Relaxed structures: CsRbAuCl

In CsRbAuCl, a fraction x of the Rb atoms was replaced by K. Every composition used one cell of 12 atoms with 3 of these sites, and the atoms and the lattice relaxed.

CsRbAuCl (R3m), relaxed in r2SCAN+D4 (our DFT code):
{"group": "R3m", "cell": {"a": 4.854, "c": 24.397}, "sites": [["Au", "3a", 0, 0, 0.2416], ["Cl", "3a", 0, 0, 0.7505], ["Cs", "3a", 0, 0, 0.9993], ["Rb", "3a", 0, 0, 0.4905]]}

Cs3KRb2Au3Cl3 (Cm), relaxed in PBEsol (our DFT code):
{"group": "Cm", "cell": {"a": 8.252, "b": 14.292, "c": 8.483, "beta": 108.93}, "sites": [["Au", "2a", 0.2487, 0.5, 0.2741], ["Au", "4b", 0.2633, 0.1623, 0.2758], ["Cl", "2a", 0.2563, 0, 0.7479], ["Cl", "4b", 0.2451, 0.3368, 0.7459], ["Cs", "2a", 0.0007, 0, 0.0032], ["Cs", "4b", 0.0012, 0.3314, 0.003], ["K", "2a", 0.0113, 0.5, 0.5344], ["Rb", "4b", 0.0091, 0.1662, 0.5269]]}

Cs3KRb2Au3Cl3 (Cm), relaxed in r2SCAN+D4 (our DFT code):
{"group": "Cm", "cell": {"a": 8.33, "b": 14.426, "c": 8.562, "beta": 108.93}, "sites": [["Au", "2a", 0.2507, 0, 0.7228], ["Au", "4b", 0.2351, 0.3379, 0.7202], ["Cl", "2a", 0.2433, 0.5, 0.2541], ["Cl", "4b", 0.2564, 0.1627, 0.2569], ["Cs", "2a", 0.4994, 0.5, 0.9977], ["Cs", "4b", 0.4993, 0.1692, 0.998], ["K", "2a", 0.4891, 0, 0.4667], ["Rb", "4b", 0.4909, 0.334, 0.4729]]}

Cs3KRb2Au3Cl3 (Cm), relaxed in SCAN+rVV10 (VASP):
{"group": "Cm", "cell": {"a": 8.25, "b": 14.295, "c": 8.494, "beta": 108.91}, "sites": [["Au", "2a", 0.2493, 0.5, 0.2762], ["Au", "4b", 0.2656, 0.1622, 0.281], ["Cl", "2a", 0.2569, 0, 0.7454], ["Cl", "4b", 0.2427, 0.3379, 0.7425], ["Cs", "2a", 0.0024, 0, 0.0032], ["Cs", "4b", 0.0007, 0.3299, 0.0024], ["K", "2a", 0.0108, 0.5, 0.532], ["Rb", "4b", 0.0085, 0.1656, 0.5271]]}

Cs3RbK2Au3Cl3 (Cm), relaxed in PBEsol (our DFT code):
{"group": "Cm", "cell": {"a": 8.185, "b": 14.175, "c": 8.439, "beta": 108.88}, "sites": [["Au", "2a", 0.2687, 0.5, 0.2797], ["Au", "4b", 0.2549, 0.1709, 0.2777], ["Cl", "2a", 0.24, 0, 0.7412], ["Cl", "4b", 0.2513, 0.3298, 0.7434], ["Cs", "2a", 0.0012, 0, 0.003], ["Cs", "4b", 0.001, 0.3354, 0.0032], ["K", "4b", 0.0107, 0.1672, 0.5324], ["Rb", "2a", 0.0087, 0.5, 0.5257]]}

Cs3RbK2Au3Cl3 (Cm), relaxed in SCAN+rVV10 (VASP):
{"group": "Cm", "cell": {"a": 8.176, "b": 14.17, "c": 8.455, "beta": 108.85}, "sites": [["Au", "2a", 0.2724, 0.5, 0.2856], ["Au", "4b", 0.2557, 0.1705, 0.2823], ["Cl", "2a", 0.2382, 0, 0.737], ["Cl", "4b", 0.2503, 0.3283, 0.74], ["Cs", "2a", 0.4999, 0.5, 0.0008], ["Cs", "4b", 0.001, 0.3363, 0.0037], ["K", "4b", 0.01, 0.1674, 0.5304], ["Rb", "2a", 0.0098, 0.5, 0.5268]]}

CsKAuCl (R3m), relaxed in r2SCAN (our DFT code):
{"group": "R3m", "cell": {"a": 4.747, "c": 24.176}, "sites": [["Au", "3a", 0, 0, 0.2381], ["Cl", "3a", 0, 0, 0.7546], ["Cs", "3a", 0, 0, 0.9993], ["K", "3a", 0, 0, 0.49]]}

CsKAuCl (R3m), relaxed in PBEsol (our DFT code):
{"group": "R3m", "cell": {"a": 4.685, "c": 23.851}, "sites": [["Au", "3a", 0, 0, 0.2395], ["Cl", "3a", 0, 0, 0.7537], ["Cs", "3a", 0, 0, 0.9989], ["K", "3a", 0, 0, 0.4898]]}

CsKAuCl (R3m), relaxed in r2SCAN+D4 (our DFT code):
{"group": "R3m", "cell": {"a": 4.717, "c": 24.088}, "sites": [["Au", "3a", 0, 0, 0.238], ["Cl", "3a", 0, 0, 0.7547], ["Cs", "3a", 0, 0, 0.9992], ["K", "3a", 0, 0, 0.49]]}

CsKAuCl (started in R3m), relaxed in SCAN+rVV10 (VASP):
{"group": "Cm", "cell": {"a": 8.105, "b": 4.674, "c": 8.414, "beta": 108.68}, "sites": [["Au", "2a", 0.2377, 0, 0.7135], ["Cl", "2a", 0.2551, 0.5, 0.2639], ["Cs", "2a", 0.4991, 0.5, 0.9977], ["K", "2a", 0.49, 0, 0.4705]]}
